Relaxed structures: CoPd2Al3

Films of CoPd2Al3 with (110) faces were cut to different thicknesses. Each has the bulk's composition, and bare surfaces. Indices refer to the conventional cell of the ordered crystal (P4/mmm). The in-plane lattice was held at the bulk's, and all atoms relaxed.

The (110) surface of CoPd2Al3 (P4/mmm), 4.1 Å film, spin-polarized, relaxed in PBEsol:
12
Lattice="9.3707 0 0 0 4.1059 0 0 0 15.0509" pbc="T T F"
Al 1.437 0 6.533
Al 4.685 0 6.495
Al 7.934 0 6.533
Co 0 2.053 6.549
Pd 3.097 2.053 6.482
Pd 6.274 2.053 6.482
Co 0 0 8.502
Al 1.437 2.053 8.518
Al 7.934 2.053 8.518
Pd 3.097 0 8.569
Pd 6.274 0 8.569
Al 4.685 2.053 8.556

The (110) surface of CoPd2Al3 (P4/mmm), 6.2 Å film, spin-polarized, relaxed in PBEsol:
18
Lattice="9.3707 0 0 0 4.1059 0 0 0 17.1019" pbc="T T F"
Al 1.375 0 6.44
Al 4.685 0 6.427
Al 7.996 0 6.44
Co 0 2.053 6.641
Pd 3.053 2.053 6.566
Pd 6.317 2.053 6.566
Co 0 0 8.551
Pd 3.051 0 8.551
Pd 6.319 0 8.551
Al 1.405 2.053 8.551
Al 4.685 2.053 8.551
Al 7.966 2.053 8.551
Co 0 2.053 10.461
Pd 3.053 2.053 10.536
Pd 6.317 2.053 10.536
Al 1.375 0 10.662
Al 4.685 0 10.675
Al 7.996 0 10.662

The (110) surface of CoPd2Al3 (P4/mmm), 8.2 Å film, spin-polarized, relaxed in PBEsol:
24
Lattice="9.3707 0 0 0 4.1059 0 0 0 19.1528" pbc="T T F"
Al 4.685 0 6.428
Al 1.383 0 6.45
Al 7.988 0 6.45
Co 0 2.053 6.626
Pd 3.042 2.053 6.566
Pd 6.329 2.053 6.566
Al 1.387 2.053 8.533
Al 4.685 2.053 8.494
Al 7.984 2.053 8.533
Co 0 0 8.605
Pd 3.038 0 8.596
Pd 6.333 0 8.596
Co 0 2.053 10.547
Al 1.387 0 10.619
Al 7.984 0 10.619
Pd 3.038 2.053 10.557
Pd 6.333 2.053 10.557
Al 4.685 0 10.658
Co 0 0 12.526
Pd 3.042 0 12.587
Pd 6.329 0 12.587
Al 1.383 2.053 12.703
Al 4.685 2.053 12.725
Al 7.988 2.053 12.703
